Mn5Ge2Si (Pbam)

The starting structure is that of Rh5Si3 (Pbam), with Rh replaced by Mn, and the Si on one of its sites replaced by Ge.

Method
VASP relaxed the atoms and the lattice in PBE, with PBE PAW potentials (Si, Mn_pv, Ge_d), a 520 eV cutoff, Gaussian smearing of 0.1 eV and 5×3×7 k-points along the computed cell's own vectors. The spins are collinear and spin–orbit coupling is left out, so no moment has an orbital part. An atom's moment is the part within a sphere round it, so the atoms' moments needn't add up to the cell's. In a test, such moments on V to Ni lay typically 0.2 to 0.4 μB from measured ordered moments. In a test, a search of spin orders like the one below ended with antiparallel spins for three in four known antiferromagnets, and with parallel ones for seven in eight ferromagnets.

Computing times, on virtual CPUs of a shared server
Method | k-points | Work | Runs | Total CPU time
PBE (VASP) | 5×3×7 | 1 cell of 16 atoms, relaxed | 5 | 3.2 h
A total includes any relaxation, mostly from another method's geometry, and further runs for band edges, spin states, other properties or references, whose cells and meshes can differ.

The PBE formation energy is against the pure elements, each relaxed by the same method, and has no fitted corrections. In a test on known compounds, such values lay typically 0.05 eV per atom from measured enthalpies, and over 0.18 in one case of ten. It doesn't show whether the crystal is stable against other compounds.

Results
Net spin moment of the 16-atom cell: PBE gives 19.80 μB
Formation energy: PBE gives −0.130 eV/atom
Volume: PBE gives 12.41 Å³ per atom

In PBE the state given has parallel spins, and no gap or one of under 0.1 eV. Its spins started with sizes of 4 μB on Mn. The crystal was first relaxed from a start with parallel spins, and two other patterns of signs were then tried at that geometry. The first state is the one given. The nearest other had antiparallel spins that don't cancel, with a net moment of 16.81 μB for this cell, and lay 34 meV per atom of Mn above it. An order that wasn't tried may lie lower. The relaxation kept the symmetry of the atoms and their starting spins. Any distortions of under 0.02 Å were then averaged out.

Structure
The crystal is orthorhombic, Pbam (No. 55), with a = 5.151 Å, b = 10.150 Å, c = 3.797 Å. These and the sites are of the conventional cell, and the computed one has 16 atoms.

Element | Site | Position | Spin moment in PBE (μB)
Si | 2a | 0, 0, 0 | −0.07
Mn | 4h | 0.3164, 0.3945, 1/2 | 1.77
Mn | 4g | 0.0679, 0.2426, 0 | 2.03
Mn | 2c | 0, 1/2, 0 | 2.45
Ge | 4h | 0.3301, 0.1454, 1/2 | −0.12